Relaxed structures: GeSiO4

Biaxial strain was applied to GeSiO4 in the (001) plane. Positive strain is tensile. The atoms and the rest of the lattice relaxed, so that the only stress is the imposed one.

GeSiO4 (I-4), +0.75% biaxial strain in the (001) plane, relaxed in PBE (VASP):
{"group": "I-4", "cell": {"a": 5.085, "c": 7.466}, "sites": [["Ge", "2a", 0, 0, 0], ["O", "8g", 0.1227, 0.2607, 0.1294], ["Si", "2c", 0, 0.5, 0.25]]}

GeSiO4 (I-4), +1.5% biaxial strain in the (001) plane, relaxed in PBE (VASP):
{"group": "I-4", "cell": {"a": 5.123, "c": 7.43}, "sites": [["Ge", "2a", 0, 0, 0], ["O", "8g", 0.1193, 0.2608, 0.1293], ["Si", "2c", 0, 0.5, 0.25]]}

GeSiO4 (I-4), +2.25% biaxial strain in the (001) plane, relaxed in PBE (VASP):
{"group": "I-4", "cell": {"a": 5.161, "c": 7.394}, "sites": [["Ge", "2a", 0, 0, 0], ["O", "8g", 0.116, 0.2608, 0.1291], ["Si", "2c", 0, 0.5, 0.25]]}

GeSiO4 (I-4), +2.25% biaxial strain in the (001) plane, other dimensions held, relaxed in PBE (VASP):
{"group": "I-4", "cell": {"a": 5.161, "c": 7.506}, "sites": [["Ge", "2a", 0, 0, 0], ["O", "8g", 0.112, 0.2604, 0.1294], ["Si", "2c", 0, 0.5, 0.25]]}
